Relaxed structures: Ti2VMo2

Films of Ti2VMo2 with (0001) faces were cut to different thicknesses. Each has the bulk's composition, and bare surfaces. Indices refer to the conventional cell of the ordered crystal (R-3m). The in-plane lattice was held at the bulk's, and all atoms relaxed.

The (0001) surface of Ti2VMo2 (R-3m), 4.5 Å film, relaxed in r2SCAN:
5
Lattice="4.4238 0 0 -2.2119 3.8311 0 0 0 16.4155" pbc="T T F"
Ti 0 0 6.595
Mo 0 2.554 7.457
V 2.212 1.277 8.208
Mo 0 0 8.958
Ti 0 2.554 9.821

The (0001) surface of Ti2VMo2 (R-3m), 4.5 Å film, relaxed in PBEsol:
5
Lattice="4.3791 0 0 -2.1895 3.7924 0 0 0 16.4155" pbc="T T F"
Ti 0 0 6.591
Mo 0 2.528 7.449
V 2.19 1.264 8.208
Mo 0 0 8.967
Ti 0 2.528 9.824

The (0001) surface of Ti2VMo2 (R-3m), 9.0 Å film, relaxed in r2SCAN:
10
Lattice="4.4238 0 0 -2.2119 3.8311 0 0 0 20.9223" pbc="T T F"
Ti 0 0 6.578
Mo 0 2.554 7.402
V 2.212 1.277 8.216
Mo 0 0 9.125
Ti 0 2.554 9.918
Ti 2.212 1.277 11.005
Mo 0 0 11.797
V 0 2.554 12.706
Mo 2.212 1.277 13.52
Ti 0 0 14.344

The (0001) surface of Ti2VMo2 (R-3m), 9.0 Å film, relaxed in PBEsol:
10
Lattice="4.3791 0 0 -2.1895 3.7924 0 0 0 20.9223" pbc="T T F"
Ti 0 0 6.602
Mo 0 2.528 7.421
V 2.19 1.264 8.228
Mo 0 0 9.136
Ti 0 2.528 9.938
Ti 2.19 1.264 10.984
Mo 0 0 11.786
V 0 2.528 12.694
Mo 2.19 1.264 13.501
Ti 0 0 14.32

The (0001) surface of Ti2VMo2 (R-3m), 13.5 Å film, relaxed in r2SCAN:
15
Lattice="4.4238 0 0 -2.2119 3.8311 0 0 0 25.429" pbc="T T F"
Ti 0 0 6.564
Mo 0 2.554 7.376
V 2.212 1.277 8.194
Mo 0 0 9.119
Ti 0 2.554 9.883
Ti 2.212 1.277 10.992
Mo 0 0 11.741
V 0 2.554 12.715
Mo 2.212 1.277 13.688
Ti 0 0 14.437
Ti 0 2.554 15.546
Mo 2.212 1.277 16.31
V 0 0 17.235
Mo 0 2.554 18.053
Ti 2.212 1.277 18.865

The (0001) surface of Ti2VMo2 (R-3m), 13.5 Å film, relaxed in PBEsol:
15
Lattice="4.3791 0 0 -2.1895 3.7924 0 0 0 25.429" pbc="T T F"
Ti 0 0 6.604
Mo 0 2.528 7.414
V 2.19 1.264 8.222
Mo 0 0 9.142
Ti 0 2.528 9.919
Ti 2.19 1.264 10.991
Mo 0 0 11.757
V 0 2.528 12.715
Mo 2.19 1.264 13.672
Ti 0 0 14.438
Ti 0 2.528 15.51
Mo 2.19 1.264 16.287
V 0 0 17.207
Mo 0 2.528 18.015
Ti 2.19 1.264 18.825

The (0001) surface of Ti2VMo2 (R-3m), 18.0 Å film, relaxed in r2SCAN:
20
Lattice="4.4238 0 0 -2.2119 3.8311 0 0 0 29.9358" pbc="T T F"
Ti 0 0 6.547
Mo 0 2.554 7.363
V 2.212 1.277 8.177
Mo 0 0 9.105
Ti 0 2.554 9.874
Ti 2.212 1.277 10.969
Mo 0 0 11.726
V 0 2.554 12.691
Mo 2.212 1.277 13.67
Ti 0 0 14.396
Ti 0 2.554 15.54
Mo 2.212 1.277 16.265
V 0 0 17.244
Mo 0 2.554 18.21
Ti 2.212 1.277 18.967
Ti 0 0 20.062
Mo 0 2.554 20.83
V 2.212 1.277 21.759
Mo 0 0 22.573
Ti 0 2.554 23.389

The (0001) surface of Ti2VMo2 (R-3m), 18.0 Å film, relaxed in PBEsol:
20
Lattice="4.3791 0 0 -2.1895 3.7924 0 0 0 29.9358" pbc="T T F"
Ti 0 0 6.608
Mo 0 2.528 7.423
V 2.19 1.264 8.226
Mo 0 0 9.15
Ti 0 2.528 9.932
Ti 2.19 1.264 10.992
Mo 0 0 11.765
V 0 2.528 12.712
Mo 2.19 1.264 13.67
Ti 0 0 14.417
Ti 0 2.528 15.518
Mo 2.19 1.264 16.265
V 0 0 17.224
Mo 0 2.528 18.171
Ti 2.19 1.264 18.944
Ti 0 0 20.004
Mo 0 2.528 20.786
V 2.19 1.264 21.71
Mo 0 0 22.513
Ti 0 2.528 23.327
